Relaxed structures: In3AsSb2

Films of In3AsSb2 with (10-10) faces were cut to different thicknesses. Each has the bulk's composition, and bare surfaces. Indices refer to the conventional cell of the ordered crystal (P-3m1). On the cubic axes of the simpler crystal in which As and Sb aren't told apart, (10-10) is of the type {211}. The in-plane lattice was held at the bulk's, and all atoms relaxed.

In3AsSb2 (P-3m1), relaxed in PBEsol (VASP):
{"group": "P-3m1", "cell": {"a": 4.122, "c": 10.541}, "sites": [["As", "1b", 0, 0, 0.5], ["In", "1a", 0, 0, 0], ["In", "2d", "1/3", "2/3", 0.353], ["Sb", "2d", "1/3", "2/3", 0.8281]]}

The (10-10) surface of In3AsSb2 (P-3m1), 3.5 Å film, relaxed in PBEsol (VASP):
6
Lattice="4.123 0 0 0 10.5355 0 0 0 15.3667" pbc="T T F"
Sb 0 9.417 6.095
In 0 6.751 6.878
In 2.061 0 7.683
As 2.061 5.268 7.683
In 0 3.785 8.489
Sb 0 1.118 9.272

The (10-10) surface of In3AsSb2 (P-3m1), 7.1 Å film, relaxed in PBEsol (VASP):
12
Lattice="4.123 0 0 0 10.5355 0 0 0 18.9166" pbc="T T F"
In 0 3.779 5.945
Sb 0 8.571 6.656
Sb 0 1.169 7.74
As 2.061 4.361 7.941
In 0 6.213 8.293
In 2.061 9.631 8.321
In 0 0.905 10.596
In 2.061 4.323 10.624
As 0 6.175 10.975
Sb 2.061 9.366 11.177
Sb 2.061 1.964 12.261
In 2.061 6.756 12.972

The (10-10) surface of In3AsSb2 (P-3m1), 10.6 Å film, relaxed in PBEsol (VASP):
18
Lattice="4.123 0 0 0 10.5355 0 0 0 22.4666" pbc="T T F"
Sb 0 8.073 6.372
In 0 3.929 7.256
As 2.061 5.663 7.397
In 2.061 9.844 7.543
Sb 0 1.318 8.354
In 0 6.982 9.045
In 2.061 3.743 9.901
Sb 2.061 8.714 10.297
In 0 0 11.233
As 0 5.268 11.233
Sb 2.061 1.821 12.17
In 2.061 6.793 12.566
In 0 3.553 13.422
Sb 0 9.218 14.112
In 2.061 0.692 14.924
As 2.061 4.872 15.07
In 0 6.607 15.211
Sb 0 2.462 16.095

The (10-10) surface of In3AsSb2 (P-3m1), 14.2 Å film, relaxed in PBEsol (VASP):
24
Lattice="4.123 0 0 0 10.5355 0 0 0 26.0166" pbc="T T F"
Sb 0 9.377 6.3
In 0 3.581 6.881
As 2.061 5.405 7.468
In 2.061 10.499 7.989
In 0 7.19 8.124
Sb 0 1.758 9.28
In 2.061 4.364 9.957
Sb 2.061 8.347 10.092
As 0 5.438 11.389
In 0 10.084 11.458
Sb 2.061 1.828 11.787
In 2.061 6.983 12.705
In 0 3.553 13.311
Sb 0 8.708 14.229
In 2.061 0.452 14.558
As 2.061 5.098 14.628
Sb 0 2.189 15.924
In 0 6.171 16.06
Sb 2.061 8.777 16.736
In 2.061 3.345 17.893
In 0 0.037 18.028
As 0 5.131 18.548
In 2.061 6.955 19.135
Sb 2.061 1.158 19.717
